Sn2CoNi9 (P4/mmm)

This crystal was modelled from Mn2CoNi9 (P4/mmm) by replacing Mn by Sn.

We optimised the atoms and lattice with plane-wave r2SCAN in VASP, keeping the symmetry. For comparison we relaxed it with PBEsol (VASP) and the machine-learned potential MACE-MPA-0.

Computing times, on virtual CPUs of a shared Intel Xeon server
Method | k-points | One run
r2SCAN (VASP) | 9×9×3 | not given
r2SCAN (GPAW) | 9×9×3 | 18 min on 8 CPUs
PBEsol (VASP) | 9×9×3 | not given
MACE-MPA-0 | n/a | under 1 s on 1 CPU
PBEsol+DMFT (w2dynamics) | 10×10×4 | not given
One run is the wall time to compute the 12-atom cell from scratch, at fixed geometry with those k-points, plus any analysis of its bands, orbitals and charges, which differs between methods. DMFT's k-points and times are for primitive cells, which can have fewer atoms, and one run covers its bands and all the iterations of its loop.

r2SCAN tends to overstate a metal's moments. The density of states is a broadened average over interpolated bands, and can be 20% or more from the value at the Fermi level itself. The spins were started parallel, and another order may lie lower.

The crystal is tetragonal, P4/mmm (No. 123), with a = 3.651 Å, c = 10.775 Å. Its sites are Sn 2g (0, 0, 0.3265); Co 1a (0, 0, 0); Ni 1c (1/2, 1/2, 0), 2e (0, 1/2, 1/2), 2h (1/2, 1/2, 0.3270), 4i (0, 1/2, 0.1506).

At 0 K, MACE-MPA-0 finds no imaginary vibration in a supercell of 48 atoms.

Formation energy (eV/atom): r2SCAN gives −0.069, PBEsol gives −0.125, MACE-MPA-0 gives −0.097
Spin moment per atom (μB): r2SCAN gives 0.42, PBEsol gives 0.38
Volume per atom (Å³): r2SCAN gives 11.97, PBEsol gives 11.79, MACE-MPA-0 gives 12.23
Bulk modulus (GPa): MACE-MPA-0 gives 180
Density of states within 0.4 eV of E_F (states/eV per atom): r2SCAN gives 0.83, PBEsol gives 1.02

It has no band gap in r2SCAN, and the states at the Fermi level are mainly Ni d. In GPAW, r2SCAN gives a density of states within 0.4 eV of E_F of 0.76 states/eV per atom. Dynamical mean-field theory (PBEsol+DMFT in w2dynamics; U = 7.3 eV and J = 0.88 eV on Co d; U = 8.5 eV and J = 0.93 eV on Ni d) describes the paramagnet at 600 K. Such results depend on U and J. The paramagnet is a metal whose carriers scatter off the localised d electrons of Co, so no mass enhancement is given. It has unscreened d moments of up to 1.5 μB.